Relaxed structures from a DFT study of Br on O's site in ZrSiO4 (I41/amd)

They can include metastable forms and reference structures, such as a clean host or a free molecule. Learned potentials proposed many of the starting structures, and made any amorphous part.

A periodic cell (BrO167Si42Zr42, atomic moments summing to 0.6 μB), relaxed in r2SCAN:
252
Lattice="-13.2452 0 5.988 -6.6226 -13.2452 0 3.3113 3.3113 14.9701" pbc="T T T"
O -4.533 -8.245 0.3
Si -3.308 -4.967 0.739
O -6.625 -10.208 1.076
Br -6.622 -12.812 1.463
O -9.876 -12.801 1.824
O -3.294 -6.184 1.811
O -3.319 -3.752 1.816
Si -6.622 -4.92 2.244
Zr -3.297 -1.663 2.247
Si -6.626 -10.605 2.65
O -7.87 -8.134 2.664
O -5.376 -8.137 2.664
O -1.231 -1.851 2.682
O -5.394 -1.643 2.672
O -12.019 -11.59 3.317
O -5.403 -4.952 3.31
O -7.846 -4.947 3.306
O -7.865 -11.307 3.454
O -5.386 -11.306 3.454
Si -6.623 -8.308 3.729
Zr -9.932 -4.969 3.734
Zr -3.316 -4.965 3.739
Si -6.617 -1.661 3.74
Zr -9.928 -11.573 3.764
O -9.95 -9.48 4.172
O -9.962 -7.046 4.176
O -3.288 -7.044 4.174
O -9.924 -2.88 4.154
O -3.336 -2.879 4.174
O -3.278 -0.436 4.159
O -13.249 -9.535 4.807
O -13.248 -7.107 4.804
O -6.625 -7.057 4.806
O -6.625 -2.88 4.81
O -6.623 -0.443 4.815
O -0.001 -0.446 4.755
O -6.623 -9.437 4.952
Zr -13.255 -11.615 5.246
Si -9.945 -8.267 5.247
Zr -13.245 -5.064 5.208
Zr -6.625 -4.988 5.23
Si -9.934 -1.668 5.234
Si -3.31 -1.653 5.237
Zr -6.625 -11.6 5.319
O -17.783 -11.555 5.627
O -15.351 -11.603 5.676
O -11.164 -11.593 5.67
O -8.725 -11.622 5.71
O -11.162 -4.977 5.662
O -8.721 -4.972 5.656
O -4.534 -4.969 5.659
O -2.091 -4.957 5.663
O -15.337 -8.296 6.304
O -11.166 -8.291 6.317
O -8.732 -8.263 6.328
O -4.515 -8.261 6.325
O -11.16 -1.725 6.296
O -2.093 -1.656 6.313
O -8.721 -1.648 6.312
O -4.532 -1.641 6.308
Si -16.589 -11.585 6.735
Zr -13.248 -8.341 6.738
Si -9.937 -4.977 6.732
Si -3.314 -4.963 6.729
Zr -13.244 -1.942 6.667
Zr -6.627 -1.669 6.732
Si -9.956 -11.598 6.755
Zr -6.624 -8.264 6.751
O -13.249 -3.905 7.133
O -13.25 -10.404 7.164
O -6.625 -10.389 7.199
O -13.247 -6.285 7.166
O -6.629 -6.179 7.156
O -6.631 -3.747 7.157
O -6.63 0.415 7.167
O -0.002 0.412 7.178
O -16.589 -10.362 7.805
O -9.948 -10.376 7.824
O -9.942 -6.194 7.807
O -3.307 -6.181 7.802
O -9.925 -3.762 7.809
O -3.317 -3.743 7.802
O -9.994 0.439 7.811
O -3.341 0.432 7.828
Si -13.256 -11.617 8.243
Zr -16.555 -8.266 8.232
Zr -9.935 -8.282 8.237
Zr -3.307 -8.278 8.221
Si -13.246 -5.087 8.25
Si -6.627 -4.964 8.228
Zr -9.947 -1.669 8.233
Zr -3.317 -1.651 8.233
Si -0.001 1.631 8.257
O -14.463 -8.309 8.661
O -12.023 -8.315 8.668
O -7.845 -8.282 8.668
O -5.398 -8.28 8.666
O -12.014 -1.854 8.669
O -7.853 -1.659 8.657
O -5.41 -1.664 8.654
O -1.223 -1.662 8.656
O -14.479 -11.599 9.306
O -12.036 -11.603 9.315
O -14.465 -5.013 9.31
O -12.026 -5.018 9.308
O -7.843 -4.973 9.304
O -5.406 -4.966 9.294
O -1.222 1.631 9.322
O 1.224 1.631 9.318
Zr -9.94 -11.587 9.737
Si -13.245 -8.303 9.735
Si -6.621 -8.284 9.733
Zr -9.932 -4.972 9.728
Zr -3.312 -4.958 9.708
Si -13.245 -1.723 9.722
Si -6.631 -1.659 9.724
Si -0.001 -1.662 9.726
Zr -16.569 -11.577 9.752
O -3.308 -7.05 10.134
O -3.315 -2.866 10.147
O -9.971 -0.441 10.144
O -16.543 -9.482 10.163
O -9.926 -9.5 10.165
O -9.931 -7.061 10.156
O -9.912 -2.886 10.163
O -3.314 -0.428 10.154
O -13.246 -9.515 10.813
O -6.62 -9.504 10.806
O -13.243 -7.079 10.803
O -6.622 -7.062 10.803
O -13.245 -2.899 10.846
O -6.628 -2.876 10.797
O -6.629 -0.44 10.798
O 0.005 -0.446 10.802
Si -16.547 -8.264 11.232
Si -9.93 -8.277 11.231
Si -3.309 -8.273 11.195
Zr -13.246 -4.987 11.239
Zr -6.627 -4.967 11.216
Si -9.941 -1.657 11.223
Si -3.314 -1.647 11.221
Zr -6.625 1.647 11.231
Zr 0.004 1.649 11.232
O -8.714 -4.977 11.647
O -4.534 -4.932 11.621
O -2.089 -4.931 11.623
O 2.095 1.645 11.647
O -17.771 -11.63 11.697
O -15.334 -11.595 11.656
O -11.154 -4.973 11.651
O -4.531 1.664 11.654
O -2.088 1.668 11.655
O -15.326 -8.276 12.305
O -11.148 -8.277 12.303
O -8.71 -8.273 12.306
O -4.528 -8.264 12.268
O -11.156 -1.658 12.3
O -8.719 -1.641 12.293
O -4.534 -1.635 12.292
O -2.093 -1.64 12.291
Zr -13.239 -8.289 12.727
Zr -6.626 -8.276 12.723
Si -9.932 -4.97 12.718
Si -3.312 -4.915 12.681
Zr -13.248 -1.678 12.722
Zr -6.628 -1.655 12.716
Zr -0.002 -1.662 12.713
Si -9.918 1.643 12.743
Si -3.309 1.679 12.721
O -13.24 -6.196 13.146
O -6.621 -6.18 13.138
O -6.632 -3.741 13.134
O -6.619 0.434 13.148
O -0.009 0.432 13.139
O -13.241 -10.374 13.152
O -6.606 -10.372 13.154
O -13.242 -3.757 13.161
O -3.311 -6.133 13.74
O -16.545 -10.377 13.805
O -9.929 -10.352 13.796
O -9.93 -6.187 13.795
O -9.93 -3.75 13.787
O -3.313 -3.695 13.757
O -9.907 0.427 13.818
O -3.306 0.462 13.794
Zr -3.31 -8.199 14.128
Zr -9.925 -8.27 14.227
Si -13.241 -4.98 14.222
Si -6.626 -4.958 14.209
Zr -9.935 -1.662 14.218
Zr -3.312 -1.601 14.207
Si 0.003 1.647 14.217
Si -6.616 1.652 14.223
O -14.459 -8.283 14.646
O -12.018 -8.282 14.648
O -5.395 -8.243 14.61
O -12.025 -1.666 14.644
O -7.843 -1.659 14.636
O -5.403 -1.643 14.639
O -1.216 -1.647 14.635
O -7.829 -8.281 14.659
O -14.463 -4.979 15.287
O -12.022 -4.978 15.292
O -7.841 -4.966 15.285
O -5.401 -4.93 15.27
O 1.229 1.59 15.279
O -7.833 1.653 15.296
O -5.394 1.658 15.292
O -1.211 1.673 15.295
Si -13.24 -8.283 15.717
Si -6.591 -8.269 15.717
Zr -9.93 -4.972 15.71
Zr -3.31 -4.833 15.655
Si -6.625 -1.649 15.709
Zr -9.926 1.646 15.722
Zr -3.303 1.682 15.721
O -16.553 -9.501 16.131
O -9.931 -9.489 16.145
O -9.932 -7.058 16.145
O -9.932 -2.889 16.13
O -3.311 -2.799 16.11
O -9.932 -0.449 16.148
O -3.307 -0.39 16.144
O -13.24 -9.5 16.792
O -13.239 -7.063 16.788
O -6.593 -7.045 16.785
O -13.249 -2.883 16.783
O -6.633 -2.865 16.784
O -6.628 -0.431 16.782
Si -9.928 -8.274 17.221
Zr -13.243 -4.971 17.206
Zr -6.622 -4.95 17.212
Si -9.933 -1.675 17.206
Zr -6.617 1.654 17.211
O -11.154 -4.989 17.632
O -8.717 -4.984 17.63
O -8.709 1.645 17.631
O -4.526 1.667 17.639
O -15.335 -8.264 18.255
O -11.151 -8.286 18.292
O -11.154 -1.698 18.278
O -8.716 -1.693 18.281
Zr -13.238 -8.28 18.709
Si -9.934 -5.011 18.699
Si -9.929 1.654 18.703
O -13.247 -6.186 19.125
O -13.234 -3.749 19.125
O -6.636 2.871 19.141
O -9.932 0.374 19.73
O -9.929 2.857 19.779
Si -13.241 -4.966 20.199
O -12.021 -1.668 20.622

A periodic cell (BrO63Si16Zr16, charge +1), relaxed in HSE06:
96
Lattice="6.6226 -6.6226 5.988 6.6226 6.6226 5.988 -6.6226 -6.6226 5.988" pbc="T T T"
O 1.206 -1.777 2.64
O -1.238 -1.884 2.682
Si -0.008 -1.701 3.723
Zr 3.335 1.66 3.751
O 3.312 -2.867 4.144
O 3.296 -0.438 4.147
O -0.024 -0.409 4.718
O 0.025 -2.868 4.854
Si 3.308 -1.654 5.226
Zr -0.019 -4.951 5.263
O 4.509 -4.897 5.606
O -4.586 -4.985 5.652
O -2.136 -4.968 5.661
O 2.081 -4.97 5.659
O 2.105 1.627 5.677
O 4.542 1.64 5.658
O 4.531 -1.653 6.297
O 2.094 -1.646 6.303
Si -3.362 -4.97 6.729
Si 3.309 -4.955 6.718
Zr -0.001 -1.666 6.718
Zr 6.624 -1.605 6.695
Si 3.322 1.635 6.74
Zr 6.668 4.629 6.66
O -0.012 -6.176 7.143
O 6.682 -3.623 7.123
O 6.628 2.719 7.125
O -0.01 -3.748 7.165
O 6.609 0.377 7.174
Br 6.257 -6.249 7.358
O -3.384 -6.18 7.815
O 3.344 -6.173 7.802
O -3.338 -3.75 7.8
O 3.307 -3.748 7.804
O 3.337 0.424 7.818
O 3.303 2.849 7.816
Zr -3.322 -8.287 8.227
Zr 3.322 -8.306 8.222
Si -0.004 -4.97 8.222
Zr 3.307 -1.659 8.227
Si 6.61 1.561 8.268
Si 6.635 -4.432 8.476
O -1.223 -8.27 8.623
O 1.219 -8.268 8.622
O -1.214 -1.666 8.635
O 1.215 -1.657 8.626
O 5.41 -1.677 8.672
O 7.843 -1.657 8.671
O -1.218 -4.993 9.298
O 1.213 -4.997 9.295
O 5.394 1.638 9.321
O 7.826 1.631 9.32
O 7.868 -4.738 9.408
O 5.388 -4.593 9.446
Si -0.002 -8.278 9.678
Zr 3.286 -4.957 9.736
Si 0.005 -1.659 9.703
Si 6.628 -1.613 9.746
Zr 3.31 1.649 9.729
Zr 9.909 1.655 9.724
O 3.354 -7.067 10.121
O 3.261 -2.874 10.147
O 9.961 -2.877 10.14
O 3.302 -0.44 10.147
O 3.258 -9.506 10.156
O 9.963 -0.439 10.159
O -0.001 -9.489 10.749
O 0.023 -2.938 10.74
O -0.004 -7.074 10.77
O 0.006 -0.469 10.794
O 6.613 -0.397 10.808
O 6.663 -2.81 10.854
Zr -0.011 -11.533 11.073
Si 3.313 -8.275 11.214
Zr -0.003 -5.047 11.179
Si 3.308 -1.659 11.216
Si 9.959 -1.667 11.221
Zr 6.619 -4.944 11.289
O 2.077 -4.997 11.637
O 4.511 -4.999 11.668
O 4.529 -8.284 12.29
O 2.091 -8.241 12.284
O 2.083 -1.686 12.288
O 4.517 -1.654 12.295
O 11.184 -1.741 12.288
O 8.747 -1.644 12.303
Si 3.29 -4.988 12.727
Zr 6.632 -1.633 12.706
O 6.618 -6.194 13.114
O 6.62 -3.752 13.133
O 3.282 -6.193 13.812
O 3.283 -3.763 13.791
Zr 3.316 -8.282 14.216
Si 6.616 -4.981 14.182
O 5.401 -4.974 15.254
O 7.829 -4.981 15.258

A periodic cell (BrO63Si16Zr16, net moment 1 μB), relaxed in HSE06:
96
Lattice="6.6226 -6.6226 5.988 6.6226 6.6226 5.988 -6.6226 -6.6226 5.988" pbc="T T T"
O -1.229 -1.844 2.679
O 1.229 -1.844 2.679
Si 0 -1.724 3.731
Zr 3.3 1.666 3.753
O 3.274 -0.44 4.142
O 3.337 -2.877 4.161
O -0.001 -0.45 4.754
O 0 -2.9 4.856
Si 3.304 -1.652 5.224
Zr 0 -5.002 5.251
O -4.539 -4.939 5.632
O 4.538 -4.939 5.632
O -2.107 -4.977 5.671
O 2.107 -4.977 5.671
O 2.105 1.617 5.696
O 4.536 1.646 5.655
O 2.094 -1.659 6.305
O 4.529 -1.624 6.286
Si -3.341 -4.963 6.732
Si 3.34 -4.963 6.732
Zr 0 -1.687 6.72
Zr 6.623 -1.587 6.665
Si 3.328 1.643 6.747
Zr 6.622 4.695 6.663
O 0 -6.181 7.143
O 6.623 -3.622 7.067
O 6.623 0.411 7.139
O 6.623 2.755 7.136
O 0 -3.758 7.164
Br 6.622 -6.192 7.456
O -3.373 -6.176 7.815
O 3.373 -6.176 7.815
O -3.338 -3.743 7.804
O 3.337 -3.743 7.804
O 3.327 0.435 7.825
O 3.317 2.86 7.817
Zr -3.333 -8.29 8.225
Zr 3.332 -8.29 8.225
Si 0 -4.974 8.227
Zr 3.308 -1.646 8.228
Si 6.623 1.578 8.257
O -1.226 -8.265 8.627
O 1.226 -8.264 8.627
Si 6.623 -4.001 8.645
O -1.216 -1.666 8.635
O 1.215 -1.666 8.635
O 5.372 -1.55 8.653
O 7.873 -1.55 8.653
O -1.22 -4.989 9.296
O 1.22 -4.989 9.296
O 5.406 1.625 9.316
O 7.839 1.624 9.316
O 5.386 -4.704 9.445
O 7.859 -4.704 9.445
Si 0 -8.274 9.676
Zr 3.322 -4.957 9.741
Si 0 -1.653 9.706
Si 6.623 -1.707 9.711
Zr 3.317 1.653 9.736
Zr 9.929 1.653 9.736
O 3.286 -9.5 10.149
O 3.349 -7.063 10.13
O 3.296 -2.865 10.146
O 9.95 -2.865 10.145
O 3.272 -0.431 10.163
O 9.973 -0.431 10.163
O 0 -9.482 10.742
O 0 -2.924 10.745
O 0 -7.061 10.761
O 0 -0.465 10.797
O 6.622 -0.455 10.79
O 6.622 -2.828 10.934
Zr 0 -11.541 11.134
Si 3.319 -8.275 11.212
Zr 0 -5.017 11.185
Si 3.299 -1.655 11.224
Si 9.947 -1.656 11.224
Zr 6.623 -4.986 11.298
O 2.086 -4.977 11.643
O 4.518 -5.005 11.684
O 4.529 -8.281 12.293
O 2.093 -8.246 12.274
O 2.077 -1.716 12.293
O 11.168 -1.716 12.293
O 4.503 -1.637 12.309
O 8.742 -1.636 12.308
Si 3.294 -4.98 12.735
Zr 6.623 -1.643 12.709
O 6.622 -6.212 13.139
O 6.623 -3.769 13.163
O 3.295 -6.188 13.813
O 3.305 -3.762 13.805
Zr 3.314 -8.269 14.216
Si 6.623 -4.995 14.211
O 5.405 -4.988 15.278
O 7.84 -4.988 15.278

A periodic cell (BrO63Si16Zr16, charge -1), relaxed in HSE06:
96
Lattice="6.6226 -6.6226 5.988 6.6226 6.6226 5.988 -6.6226 -6.6226 5.988" pbc="T T T"
O -1.233 -1.859 2.685
O 1.232 -1.858 2.684
Si 0 -1.749 3.736
Zr 3.27 1.673 3.75
O 3.267 -0.438 4.14
O 3.335 -2.878 4.16
O -0.001 -0.48 4.765
O 0 -2.932 4.851
Zr -0.001 -5.07 5.233
Si 3.301 -1.652 5.22
O -4.533 -4.936 5.634
O 4.532 -4.934 5.634
O -2.105 -4.981 5.672
O 2.105 -4.981 5.671
O 2.101 1.625 5.695
O 4.529 1.658 5.651
O 2.095 -1.66 6.301
O 4.531 -1.623 6.27
Si -3.339 -4.957 6.734
Si 3.338 -4.957 6.734
Zr 0 -1.705 6.717
Zr 6.623 -1.596 6.682
Si 3.324 1.655 6.744
Zr 6.623 4.695 6.656
O 0 -6.186 7.14
O 6.624 -3.657 7.051
O 6.622 0.428 7.094
O 6.623 2.756 7.143
O 0 -3.766 7.164
Br 6.619 -6.21 7.471
O -3.375 -6.171 7.814
O 3.374 -6.171 7.814
O -3.347 -3.737 7.804
O 3.345 -3.737 7.804
O 3.3 0.45 7.819
O 3.313 2.868 7.817
Zr -3.334 -8.285 8.225
Zr 3.333 -8.285 8.224
Si 0 -4.979 8.226
Zr 3.336 -1.626 8.224
Si 6.622 1.561 8.246
O -1.232 -8.266 8.638
O 1.231 -8.266 8.638
O -1.219 -1.673 8.635
O 1.219 -1.673 8.635
O 5.337 -1.388 8.631
O 7.909 -1.386 8.631
Si 6.624 -3.878 8.688
O -1.225 -4.994 9.292
O 1.224 -4.995 9.292
O 5.404 1.607 9.306
O 7.841 1.607 9.305
O 5.398 -4.73 9.44
O 7.847 -4.732 9.44
Si 6.623 -1.826 9.642
Si 0 -8.282 9.68
Zr 3.353 -4.95 9.738
Si 0 -1.657 9.699
Zr 3.312 1.652 9.736
Zr 9.933 1.652 9.736
O 3.287 -9.501 10.148
O 3.357 -7.061 10.128
O 3.328 -2.854 10.143
O 9.916 -2.854 10.143
O 3.247 -0.419 10.174
O 9.999 -0.419 10.174
O 0 -9.49 10.743
O 0 -2.929 10.738
O -0.001 -7.068 10.762
O 0 -0.472 10.795
O 6.622 -0.513 10.776
O 6.622 -2.844 11.028
Zr 0 -11.545 11.164
Si 3.322 -8.275 11.207
Zr 0 -5.02 11.18
Si 3.301 -1.648 11.225
Si 9.944 -1.648 11.225
Zr 6.622 -4.983 11.297
O 2.094 -4.965 11.64
O 4.521 -4.997 11.683
O 4.527 -8.283 12.289
O 2.091 -8.244 12.258
O 2.076 -1.728 12.288
O 11.169 -1.73 12.288
O 4.491 -1.619 12.322
O 8.754 -1.618 12.322
Si 3.299 -4.967 12.732
Zr 6.623 -1.656 12.705
O 6.622 -6.226 13.146
O 6.623 -3.782 13.203
O 3.323 -6.173 13.808
O 3.308 -3.754 13.805
Zr 3.286 -8.248 14.211
Si 6.623 -5.016 14.227
O 5.404 -5.005 15.294
O 7.841 -5.005 15.294

A periodic cell (BrO63Si16Zr16, net moment 1 μB), relaxed in HSE06:
96
Lattice="6.6226 -6.6226 5.988 6.6226 6.6226 5.988 -6.6226 -6.6226 5.988" pbc="T T T"
O -1.256 -1.888 2.723
O 1.234 -1.774 2.691
Si -0.006 -1.703 3.73
Zr 3.339 1.658 3.751
O 3.323 -2.872 4.146
O 3.301 -0.434 4.151
O -0.025 -0.409 4.731
O 0.021 -2.868 4.868
Si 3.311 -1.656 5.221
Zr -0.023 -4.954 5.255
O 4.492 -4.898 5.601
O -4.592 -4.999 5.661
O -2.14 -4.969 5.663
O 2.071 -4.96 5.656
O 2.1 1.629 5.679
O 4.529 1.64 5.653
O 4.531 -1.656 6.296
O 2.096 -1.648 6.296
Zr 6.683 4.686 6.649
Si -3.364 -4.972 6.731
Si 3.294 -4.954 6.716
Zr 0.001 -1.658 6.715
Zr 6.628 -1.604 6.69
Si 3.319 1.636 6.74
O -0.013 -6.163 7.144
O 6.683 -3.624 7.117
O 6.629 2.69 7.113
O -0.012 -3.741 7.17
O 6.599 0.353 7.191
Br 6.164 -6.271 7.376
O -3.372 -6.173 7.824
O 3.295 -6.168 7.802
O -3.341 -3.746 7.791
O 3.311 -3.746 7.798
O 3.338 0.422 7.813
O 3.283 2.839 7.825
Zr -3.33 -8.289 8.209
Zr 3.329 -8.315 8.204
Si -0.004 -4.962 8.23
Zr 3.314 -1.658 8.224
Si 6.606 1.57 8.255
Si 6.642 -4.472 8.452
O -1.222 -8.26 8.63
O 1.22 -8.261 8.63
O -1.218 -1.649 8.62
O 1.22 -1.639 8.61
O 5.411 -1.683 8.672
O 7.844 -1.661 8.666
O -1.222 -4.987 9.298
O 1.216 -4.99 9.296
O 5.393 1.64 9.324
O 7.819 1.629 9.321
O 7.872 -4.745 9.406
O 5.398 -4.583 9.449
Si -0.002 -8.266 9.686
Zr 3.285 -4.956 9.734
Si 0.006 -1.651 9.688
Si 6.631 -1.615 9.744
Zr 3.31 1.646 9.728
Zr 9.898 1.656 9.722
O 3.36 -7.064 10.12
O 3.284 -2.87 10.134
O 9.94 -2.874 10.126
O 3.322 -0.443 10.139
O 3.248 -9.516 10.163
O 9.947 -0.443 10.156
O -0.003 -9.488 10.748
O 0.028 -2.934 10.691
O -0.003 -7.06 10.777
O 6.671 -2.813 10.848
O 0.007 -0.44 10.755
O 6.615 -0.392 10.797
Zr -0.019 -11.543 11.081
Si 3.314 -8.276 11.206
Zr -0.004 -5.003 11.204
Si 3.35 -1.661 11.215
Si 9.924 -1.673 11.221
Zr 6.62 -4.936 11.287
O 2.089 -5.001 11.631
O 4.516 -4.996 11.67
O 4.528 -8.284 12.284
O 2.096 -8.239 12.28
O 11.103 -1.762 12.308
O 2.175 -1.69 12.306
O 4.575 -1.65 12.275
O 8.699 -1.639 12.287
Si 3.292 -4.987 12.726
Zr 6.633 -1.625 12.712
O 6.617 -6.186 13.119
O 6.62 -3.749 13.138
O 3.28 -6.195 13.806
O 3.299 -3.771 13.797
Zr 3.312 -8.281 14.214
Si 6.614 -4.975 14.19
O 5.395 -4.971 15.255
O 7.83 -4.977 15.262

A periodic cell (BrO63Si16Zr16, charge +1), relaxed in DD-RSH-CAM:
96
Lattice="6.6226 -6.6226 5.988 6.6226 6.6226 5.988 -6.6226 -6.6226 5.988" pbc="T T T"
O 1.2 -1.78 2.645
O -1.232 -1.855 2.684
Si -0.008 -1.704 3.725
Zr 3.334 1.662 3.752
O 3.314 -2.859 4.145
O 3.297 -0.445 4.146
O -0.015 -0.427 4.728
O 0.014 -2.868 4.852
Si 3.309 -1.653 5.225
Zr -0.015 -4.955 5.267
O -4.575 -4.968 5.646
O 4.503 -4.901 5.602
O -2.143 -4.97 5.662
O 2.091 -4.97 5.662
O 2.115 1.631 5.681
O 4.535 1.637 5.657
O 2.102 -1.648 6.3
O 4.524 -1.647 6.296
Si -3.363 -4.967 6.728
Si 3.315 -4.954 6.718
Zr -0.002 -1.671 6.713
Zr 6.623 -1.601 6.703
Si 3.326 1.636 6.742
Zr 6.662 4.616 6.652
O -0.011 -6.171 7.147
O 6.624 2.713 7.133
O -0.01 -3.76 7.161
O 6.665 -3.605 7.16
O 6.612 0.386 7.177
Br 6.329 -6.242 7.326
O -3.393 -6.173 7.811
O 3.356 -6.164 7.801
O -3.34 -3.758 7.801
O 3.316 -3.754 7.802
O 3.334 0.434 7.82
O 3.316 2.842 7.818
Zr -3.324 -8.29 8.228
Zr 3.322 -8.306 8.224
Si -0.005 -4.971 8.222
Zr 3.308 -1.658 8.226
Si 6.613 1.562 8.27
Si 6.631 -4.441 8.486
O -1.216 -8.273 8.623
O 1.208 -8.273 8.621
O -1.209 -1.675 8.627
O 1.208 -1.67 8.62
O 5.414 -1.658 8.678
O 7.835 -1.643 8.677
O -1.211 -4.993 9.297
O 1.205 -4.995 9.294
O 5.404 1.632 9.323
O 7.819 1.627 9.323
O 7.858 -4.733 9.418
O 5.396 -4.625 9.453
Si -0.003 -8.279 9.679
Zr 3.285 -4.957 9.738
Si 0.003 -1.664 9.694
Si 6.626 -1.604 9.749
Zr 3.317 1.651 9.731
Zr 9.905 1.655 9.728
O 3.338 -7.072 10.125
O 3.271 -2.868 10.146
O 9.96 -2.871 10.141
O 3.266 -9.496 10.152
O 3.29 -0.448 10.15
O 9.964 -0.449 10.159
O -0.003 -9.483 10.75
O 0.017 -2.932 10.738
O -0.003 -7.079 10.766
O 6.649 -2.799 10.848
O 0.007 -0.477 10.771
O 6.614 -0.401 10.815
Zr -0.009 -11.526 11.049
Si 3.308 -8.275 11.213
Zr -0.005 -5.046 11.176
Si 3.305 -1.661 11.217
Si 9.957 -1.669 11.222
Zr 6.619 -4.948 11.292
O 2.082 -4.993 11.64
O 4.5 -4.995 11.672
O 4.517 -8.281 12.288
O 2.095 -8.247 12.285
O 2.085 -1.704 12.284
O 11.176 -1.742 12.285
O 4.504 -1.65 12.298
O 8.753 -1.647 12.303
Si 3.287 -4.986 12.73
Zr 6.628 -1.632 12.705
O 6.618 -6.188 13.116
O 6.619 -3.763 13.125
O 3.283 -6.186 13.812
O 3.28 -3.772 13.797
Zr 3.312 -8.282 14.217
Si 6.617 -4.98 14.178
O 5.41 -4.97 15.247
O 7.823 -4.974 15.25

A periodic cell (BrO63Si16Zr16, net moment 1 μB), relaxed in DD-RSH-CAM:
96
Lattice="6.6226 -6.6226 5.988 6.6226 6.6226 5.988 -6.6226 -6.6226 5.988" pbc="T T T"
O -1.223 -1.835 2.683
O 1.223 -1.835 2.683
Si 0 -1.726 3.734
Zr 3.299 1.667 3.755
O 3.279 -0.446 4.143
O 3.334 -2.868 4.161
O 0 -0.465 4.762
O 0 -2.897 4.854
Si 3.306 -1.651 5.224
Zr 0 -5.005 5.252
O -4.53 -4.935 5.629
O 4.529 -4.935 5.629
O -2.115 -4.976 5.671
O 2.115 -4.976 5.671
O 2.114 1.62 5.699
O 4.53 1.646 5.657
O 2.103 -1.658 6.304
O 4.523 -1.623 6.285
Si -3.342 -4.961 6.732
Si 3.341 -4.961 6.732
Zr 0 -1.69 6.717
Zr 6.623 -1.583 6.669
Si 3.33 1.643 6.748
Zr 6.623 4.687 6.657
O 0 -6.174 7.144
O 6.623 -3.614 7.081
O 6.622 0.418 7.143
O 6.623 2.749 7.14
O 0 -3.767 7.162
Br 6.623 -6.193 7.435
O -3.372 -6.167 7.813
O 3.372 -6.167 7.813
O -3.34 -3.75 7.804
O 3.339 -3.75 7.804
O 3.329 0.442 7.825
O 3.323 2.852 7.819
Zr -3.333 -8.291 8.226
Zr 3.332 -8.291 8.226
Si 0 -4.974 8.226
Zr 3.312 -1.645 8.227
Si 6.623 1.578 8.258
O -1.217 -8.265 8.626
O 1.217 -8.265 8.626
Si 6.623 -4.013 8.646
O -1.209 -1.673 8.631
O 1.208 -1.673 8.631
O 5.381 -1.55 8.656
O 7.864 -1.55 8.656
O -1.212 -4.988 9.296
O 1.211 -4.989 9.296
O 5.414 1.623 9.317
O 7.831 1.623 9.318
O 5.393 -4.703 9.453
O 7.852 -4.703 9.453
Si 0 -8.274 9.675
Zr 3.323 -4.955 9.743
Si 0 -1.657 9.7
Si 6.622 -1.705 9.715
Zr 3.319 1.653 9.737
Zr 9.926 1.653 9.737
O 3.288 -9.49 10.149
O 3.344 -7.069 10.131
O 3.298 -2.858 10.146
O 9.947 -2.858 10.145
O 3.272 -0.44 10.164
O 9.974 -0.44 10.164
O 0 -9.474 10.742
O 0 -2.918 10.744
O 0 -7.067 10.758
O 0 -0.474 10.782
O 6.622 -0.46 10.794
O 6.622 -2.816 10.939
Zr 0 -11.532 11.12
Si 3.317 -8.274 11.212
Zr 0 -5.018 11.182
Si 3.298 -1.657 11.224
Si 9.947 -1.657 11.224
Zr 6.622 -4.986 11.303
O 2.092 -4.977 11.644
O 4.509 -5.002 11.687
O 4.519 -8.281 12.292
O 2.099 -8.245 12.273
O 2.083 -1.721 12.29
O 11.162 -1.722 12.29
O 4.494 -1.637 12.309
O 8.751 -1.637 12.309
Si 3.292 -4.979 12.736
Zr 6.623 -1.643 12.708
O 6.623 -6.205 13.142
O 6.623 -3.78 13.159
O 3.294 -6.18 13.813
O 3.299 -3.77 13.807
Zr 3.31 -8.268 14.216
Si 6.623 -4.994 14.209
O 5.413 -4.983 15.276
O 7.832 -4.984 15.276
